Relaxed structures: TaMoN2

One point defect at a time was put into TaMoN2: N vacancy; Mo vacancy; Ta vacancy. The perfect cell has 36 atoms. Its lattice was held, and the atoms relaxed.

A neutral N vacancy in TaMoN2 (P-3m1), 36-atom cell, relaxed in PBEsol (Quantum ESPRESSO):
{"group": "R3m", "cell": {"a": 8.594, "c": 17.209}, "sites": [["Mo", "9b", 0.1097, 0.5548, 0.3883], ["Mo", "9b", 0.1109, 0.2218, 0.0557], ["Mo", "9b", 0.111, 0.2221, 0.3888], ["N", "3a", 0, 0, 0.1385], ["N", "3a", 0, 0, 0.4712], ["N", "9b", 0.2213, 0.4426, 0.6398], ["N", "9b", 0.2218, 0.1109, 0.64], ["N", "9b", 0.222, 0.4441, 0.9726], ["N", "18c", 0.0023, 0.3356, 0.4716], ["Ta", "9b", 0.1096, 0.5548, 0.5563], ["Ta", "9b", 0.1106, 0.2213, 0.5549], ["Ta", "9b", 0.1111, 0.5555, 0.8888]]}

A neutral Mo vacancy in TaMoN2 (P-3m1), 36-atom cell, relaxed in PBEsol (Quantum ESPRESSO):
{"group": "R-3m", "cell": {"a": 8.594, "c": 17.209}, "sites": [["Mo", "6c", 0, 0, 0.1703], ["Mo", "18g", 0, 0.3388, 0.5], ["N", "18h", 0.1007, 0.5503, 0.084], ["N", "18h", 0.1092, 0.2184, 0.7481], ["N", "18h", 0.1109, 0.2218, 0.0848], ["Ta", "3a", 0, 0, 0], ["Ta", "6c", 0, 0, 0.3423], ["Ta", "18f", 0, 0.3329, 0]]}

A neutral Ta vacancy in TaMoN2 (P-3m1), 36-atom cell, relaxed in PBEsol (Quantum ESPRESSO):
{"group": "R-3m", "cell": {"a": 8.594, "c": 17.209}, "sites": [["Mo", "3b", 0, 0, 0.5], ["Mo", "6c", 0, 0, 0.1602], ["Mo", "18g", 0, 0.3355, 0.5], ["N", "18h", 0.1072, 0.5536, 0.7505], ["N", "18h", 0.1082, 0.5541, 0.4171], ["N", "18h", 0.111, 0.2221, 0.4167], ["Ta", "6c", 0, 0, 0.3321], ["Ta", "18f", 0, 0.3296, 0]]}
